Relaxed structures: W2MoO9

In W2MoO9, every O atom was replaced by S or Se. Each began in the structure of W2MoO9, and the atoms and the lattice relaxed within its symmetry.

W2MoS9 (Cmmm), unstable to distortion according to a learned potential, relaxed in PBEsol (VASP):
{"group": "Cmmm", "cell": {"a": 9.033, "b": 15.631, "c": 4.635}, "sites": [["Mo", "2b", 0, 0.5, 0], ["S", "2c", 0, 0.5, 0.5], ["S", "4f", 0.25, 0.25, 0.5], ["S", "4i", 0, 0.2122, 0], ["S", "8p", 0.1783, 0.3923, 0], ["W", "4e", 0.25, 0.25, 0]]}

W2MoSe9 (Cmmm), unstable to distortion according to a learned potential, relaxed in PBEsol (VASP):
{"group": "Cmmm", "cell": {"a": 9.504, "b": 16.451, "c": 4.88}, "sites": [["Mo", "2b", 0, 0.5, 0], ["Se", "2c", 0, 0.5, 0.5], ["Se", "4f", 0.25, 0.25, 0.5], ["Se", "4i", 0, 0.208, 0], ["Se", "8p", 0.1811, 0.3931, 0], ["W", "4e", 0.25, 0.25, 0]]}
